Relaxed structures: AuCuSn8

Films of AuCuSn8 with (010) faces were cut to different thicknesses. Each has the bulk's composition, and bare surfaces. Indices refer to the conventional cell of the ordered crystal (C222). The in-plane lattice was held at the bulk's, and all atoms relaxed.

The (010) surface of AuCuSn8 (C222), 11.7 Å film, relaxed in PBE (VASP):
20
Lattice="6.5323 0 0 0 6.6533 0 0 0 21.8609" pbc="T T F"
Sn 1.163 1.028 6.588
Sn 4.267 2.128 6.603
Sn 2.265 4.525 6.603
Sn 5.369 5.626 6.588
Au 0 3.327 8.021
Cu 3.266 0 8.169
Sn 2.23 2.205 9.448
Sn 4.302 4.448 9.448
Sn 5.422 1.045 9.478
Sn 1.11 5.608 9.478
Sn 2.23 1.122 12.413
Sn 5.422 2.282 12.382
Sn 1.11 4.372 12.382
Sn 4.302 5.532 12.413
Cu 3.266 3.327 13.692
Au 0 0 13.84
Sn 4.267 1.199 15.258
Sn 1.163 2.299 15.273
Sn 5.369 4.354 15.273
Sn 2.265 5.455 15.258

The (010) surface of AuCuSn8 (C222), 17.6 Å film, relaxed in PBE (VASP):
30
Lattice="6.5323 0 0 0 6.6533 0 0 0 27.7223" pbc="T T F"
Sn 1.158 1.025 6.599
Sn 4.262 2.131 6.607
Sn 2.27 4.522 6.607
Sn 5.374 5.628 6.599
Au 0 3.327 8.02
Cu 3.266 0 8.17
Sn 5.422 1.037 9.477
Sn 2.232 2.212 9.461
Sn 4.3 4.441 9.461
Sn 1.11 5.617 9.477
Sn 2.23 1.152 12.421
Sn 5.396 2.277 12.367
Sn 1.136 4.376 12.367
Sn 4.302 5.501 12.421
Au 0 0 13.861
Cu 3.266 3.327 13.861
Sn 4.302 1.152 15.302
Sn 2.23 5.501 15.302
Sn 1.136 2.277 15.355
Sn 5.396 4.376 15.355
Sn 1.11 1.037 18.245
Sn 5.422 5.617 18.245
Sn 4.3 2.212 18.261
Sn 2.232 4.441 18.261
Cu 3.266 0 19.553
Au 0 3.327 19.702
Sn 5.374 1.025 21.123
Sn 2.27 2.131 21.115
Sn 4.262 4.522 21.115
Sn 1.158 5.628 21.123
